Relaxed structures: ScCoGe

The outermost plane of Sc on both faces of a (10-10) film of ScCoGe was replaced by Ti, Y or Hf. The film has 18 atoms in its cell. They relaxed, at the in-plane lattice that an earlier step gave it.

A (10-10) film of ScCoGe, about 11 Å thick (on the ordered crystal's own axes), relaxed in PBEsol:
18
Lattice="6.3649 0 0 0 3.7768 0 0 0 23.1728" pbc="T T F"
Sc 2.071 0 6.654
Ge 6.317 1.888 6.778
Co 4.023 1.888 7.71
Sc 5.873 0 8.682
Co 1.657 1.888 8.755
Ge 3.162 0 9.015
Co 3.879 1.888 10.207
Ge 6.31 1.888 10.58
Sc 1.716 0 11.28
Sc 4.899 0 11.892
Ge 3.127 1.888 12.593
Co 0.696 1.888 12.966
Ge 6.344 0 14.158
Co 4.839 1.888 14.417
Sc 2.69 0 14.491
Co 0.841 1.888 15.463
Ge 3.134 1.888 16.395
Sc 5.253 0 16.519

A (10-10) film of ScCoGe, about 11 Å thick (on the ordered crystal's own axes), with Ti for the outermost Sc, spin-polarized, relaxed in PBEsol:
18
Lattice="6.3649 0 0 0 3.7768 0 0 0 22.8651" pbc="T T F"
Ge 0.007 1.888 6.615
Ti 1.913 0 6.755
Co 3.997 1.888 7.525
Sc 5.87 0 8.516
Co 1.673 1.888 8.535
Ge 3.212 0 8.886
Co 3.892 1.888 10.063
Ge 6.338 1.888 10.41
Sc 1.739 0 11.143
Sc 4.922 0 11.722
Ge 3.156 1.888 12.455
Co 0.709 1.888 12.802
Ge 0.029 0 13.979
Sc 2.688 0 14.349
Co 4.856 1.888 14.33
Co 0.815 1.888 15.34
Ti 5.096 0 16.111
Ge 3.189 1.888 16.25

A (10-10) film of ScCoGe, about 11 Å thick (on the ordered crystal's own axes), with Y for the outermost Sc, relaxed in PBEsol:
18
Lattice="6.3649 0 0 0 3.7768 0 0 0 22.8651" pbc="T T F"
Y 2.238 0 6.286
Ge 6.279 1.888 6.572
Co 4.032 1.888 7.566
Sc 5.873 0 8.508
Co 1.633 1.888 8.608
Ge 3.131 0 8.876
Co 3.853 1.888 10.062
Ge 6.282 1.888 10.416
Sc 1.685 0 11.137
Sc 4.868 0 11.728
Ge 3.1 1.888 12.449
Co 0.671 1.888 12.804
Ge 6.313 0 13.989
Co 4.816 1.888 14.257
Sc 2.69 0 14.357
Co 0.849 1.888 15.299
Ge 3.097 1.888 16.293
Y 5.421 0 16.579

A (10-10) film of ScCoGe, about 11 Å thick (on the ordered crystal's own axes), with Hf for the outermost Sc, spin-polarized, relaxed in PBEsol:
18
Lattice="6.3649 0 0 0 3.7768 0 0 0 22.8651" pbc="T T F"
Hf 2.083 0 6.598
Ge 6.342 1.888 6.556
Co 3.934 1.888 7.495
Sc 5.885 0 8.487
Co 1.651 1.888 8.561
Ge 3.211 0 8.936
Co 3.882 1.888 10.074
Ge 6.312 1.888 10.4
Sc 1.706 0 11.158
Sc 4.889 0 11.707
Ge 3.13 1.888 12.465
Co 0.7 1.888 12.791
Ge 0.028 0 13.929
Co 4.834 1.888 14.304
Sc 2.703 0 14.379
Co 0.752 1.888 15.37
Hf 5.265 0 16.267
Ge 3.16 1.888 16.309
